YHfFe2Co2 (Imm2)

The starting structure is that of YFe2 (Fd-3m), with 1/2 of the Fe replaced by Co and 1/2 of the Y replaced by Hf in one ordered arrangement.

How was it computed?
VASP relaxed the cell in PBE, with PBE PAW potentials (Fe, Co, Y_sv, Hf_pv), a 450 eV cutoff, Gaussian smearing of 0.1 eV. That geometry also served for all-electron LDA (FLEUR). A copy was also relaxed with the machine-learned potential MACE-MPA-0.

Computing times, on virtual CPUs of a shared server
Method | k-points | One run
PBE (VASP) | 11×11×11 | not given
LDA (FLEUR) | 11×11×11 | 37 min on 8 CPUs
MACE-MPA-0 | n/a | under 1 s on 1 CPU
One run is the wall time to compute the 6-atom cell from scratch, at fixed geometry with those k-points, plus any analysis of its bands, orbitals and charges, which differs between methods.

The density of states is a broadened average over interpolated bands, and can be 20% or more from the value at the Fermi level itself. The spins were started parallel, and another order may lie lower.

What does the calculation predict?
Property | PBE | MACE-MPA-0 | LDA
Formation energy (eV/atom) | −0.212 | −0.214 | n/a
Spin moment per atom (μB) | 0.82 | n/a | 0.74
Volume per atom (Å³) | 14.78 | 14.89 | n/a
Bulk modulus (GPa) | n/a | 125 | n/a
Density of states at E_F (states/eV per atom) | 0.90 | n/a | 1.09

It has no band gap in PBE, and the states at the Fermi level are mainly Co d and Fe d.

What is known of its stability?
At 0 K, MACE-MPA-0 finds no imaginary vibration in a supercell of 48 atoms.

Where are the atoms?
The crystal is orthorhombic (Imm2). Its primitive cell in fractional coordinates:
a, b, c = 4.993, 4.993, 4.993 Å; α, β, γ = 117.84°, 121.03°, 91°
Fe 0.1256 0.8771 0.2485
Fe 0.6285 0.8771 0.7515
Co 0.1251 0.8761 0.751
Co 0.1251 0.3741 0.249
Y 0.5005 0.5005 0
Hf 0.7452 0.2452 0.5